Sr8NbRuO12 (R-3)

This crystal was derived from Sr4IrO6 (R-3c) by replacing 50% of the Ir by Ru in an ordered pattern, then replacing Ir by Nb.

Structure relaxed by r2SCAN in the program VASP. Relaxed separately: PBEsol (VASP) and the machine-learned potential MACE-MPA-0.

Computing times, on virtual CPUs of a shared Intel Xeon server
Method | k-points | One run
r2SCAN (VASP) | 4×4×4 | not given
PBEsol (VASP) | 4×4×4 | not given
HSE06 (VASP) | 3×3×3 | not given
MACE-MPA-0 | n/a | 1.1 s on 1 CPU
PBEsol+DMFT (w2dynamics) | 6×6×6 | 15 min on 16 CPUs
One run is the wall time to compute the 22-atom cell from scratch, at fixed geometry with those k-points, plus any analysis of its bands, orbitals and charges, which differs between methods. DMFT's k-points and times are for primitive cells, which can have fewer atoms, and one run covers its bands and all the iterations of its loop.

r2SCAN often misses the gap of magnetic compounds like this one. The density of states is a broadened average over interpolated bands, and can be 20% or more from the value at the Fermi level itself. The spins were started parallel, and another order may lie lower.

The crystal is trigonal, R-3 (No. 148, hexagonal axes), with a = 9.822 Å, c = 11.958 Å. Its sites are O 18f (0.0300, 0.1794, 0.4017), 18f (0.1872, 0.0226, 0.1008); Sr 6c (0, 0, 0.2413), 18f (0.3678, 0.0089, 0.2509); Ru 3a (0, 0, 0); Nb 3b (0, 0, 1/2).

Property | Method and value
Formation energy (eV/atom) | r2SCAN gives −2.866, PBEsol gives −2.689, MACE-MPA-0 gives −2.695
Spin moment per atom (μB) | r2SCAN gives 0.05, PBEsol gives 0.05
Volume per atom (Å³) | r2SCAN gives 15.14, PBEsol gives 14.79, MACE-MPA-0 gives 15.59
Bulk modulus (GPa) | MACE-MPA-0 gives 92
Density of states within 0.4 eV of E_F (states/eV per atom) | r2SCAN gives 0.13, PBEsol gives 0.17

It has no band gap in r2SCAN, and the states at the Fermi level are mainly Ru d. Dynamical mean-field theory (PBEsol+DMFT in w2dynamics; U = 4.8 eV and J = 0.62 eV on Ru d; a static U of 8 eV on O p) describes the paramagnet at 600 K. Such results depend on U and J, and a gap is typically 0.6 eV off. The paramagnet is an insulator, whose states are 76% Ru d just below the gap and 82% just above. It has a gap of about 0.7 eV and unscreened d moments of up to 0.9 μB.

At 0 K, MACE-MPA-0 finds no imaginary vibration at the zone centre.